Relaxed structures: LuCoGa5

In LuCoGa5, one Ga atom in 20 (3-fold site) was replaced by Al or Sn. All runs used one cell of 28 atoms, in which the atoms and the lattice relaxed.

Al substituting for Ga (3-fold site) in LuCoGa5 (P4/mmm), 1 in 20, relaxed in PBE:
28
Lattice="0 8.3775 0 -8.3676 0 0 4.1838 4.1888 6.7602" pbc="T T T"
Lu -4.184 0.002 0.001
Ga -6.295 2.094 0.023
Ga -2.072 2.094 0.023
Lu -4.184 4.186 0.001
Ga -6.271 6.283 0.004
Ga -2.096 6.283 0.004
Ga -4.184 2.094 2.08
Al 0 2.094 2.115
Ga -6.286 4.169 2.08
Ga -2.081 4.169 2.08
Ga -4.184 6.283 2.078
Ga 0 6.283 2.087
Ga -6.286 8.398 2.08
Ga -2.081 8.398 2.08
Co -4.184 4.189 3.371
Co 0 4.183 3.38
Co -4.184 8.378 3.371
Co 0 8.384 3.38
Ga -2.093 4.191 4.672
Ga 2.093 4.191 4.672
Ga -4.184 6.283 4.666
Ga 0 6.283 4.68
Ga -2.093 8.375 4.672
Ga 2.093 8.375 4.672
Ga -4.184 10.472 4.668
Ga 0 10.472 4.69
Lu -4.184 8.394 6.745
Lu -4.184 12.55 6.745

Sn substituting for Ga (3-fold site) in LuCoGa5 (P4/mmm), 1 in 20, relaxed in PBE:
28
Lattice="0 8.4699 0 -8.4135 0 0 4.2067 4.2349 6.7862" pbc="T T T"
Lu -4.207 4.23 0.011
Lu -4.207 8.475 0.011
Ga -4.207 2.117 2.085
Sn 0 2.117 2.066
Ga -6.295 4.315 2.095
Ga -2.118 4.315 2.095
Ga -4.207 6.352 2.102
Ga 0 6.352 2.104
Ga -6.295 8.389 2.095
Ga -2.118 8.389 2.095
Co -4.207 4.236 3.394
Co 0 4.266 3.435
Co 0 8.439 3.435
Co -4.207 8.469 3.394
Ga -2.107 4.232 4.696
Ga 2.107 4.232 4.696
Ga -4.207 6.352 4.699
Ga 0 6.352 4.707
Ga -2.107 8.473 4.696
Ga 2.107 8.473 4.696
Ga -4.207 10.587 4.667
Ga 0 10.587 4.793
Ga -2.078 6.352 6.725
Ga 2.078 6.352 6.725
Lu -4.207 8.511 6.753
Ga -2.099 10.587 6.779
Ga 2.099 10.587 6.779
Lu -4.207 12.663 6.753

Sn substituting for Ga (3-fold site) in LuCoGa5 (P4/mmm), 1 in 20, relaxed in r2SCAN:
28
Lattice="0 8.3658 0 -8.3112 0 0 4.1556 4.1829 6.6993" pbc="T T T"
Lu -4.156 0.006 0.011
Lu -4.156 4.177 0.011
Sn 0 2.091 2.042
Ga -4.156 2.091 2.06
Ga -6.218 4.264 2.071
Ga -2.094 4.264 2.071
Ga -4.156 6.274 2.078
Ga 0 6.274 2.079
Ga -6.218 8.285 2.071
Ga -2.094 8.285 2.071
Co -4.156 4.184 3.351
Co 0 4.213 3.389
Co 0 8.335 3.389
Co -4.156 8.365 3.351
Ga -2.081 4.181 4.634
Ga 2.081 4.181 4.634
Ga -4.156 6.274 4.637
Ga 0 6.274 4.645
Ga -2.081 8.367 4.634
Ga 2.081 8.367 4.634
Ga -4.156 10.457 4.606
Ga 0 10.457 4.731
Ga -2.053 6.274 6.634
Ga 2.053 6.274 6.634
Lu -4.156 8.404 6.668
Ga -2.073 10.457 6.692
Ga 2.073 10.457 6.692
Lu -4.156 12.51 6.668
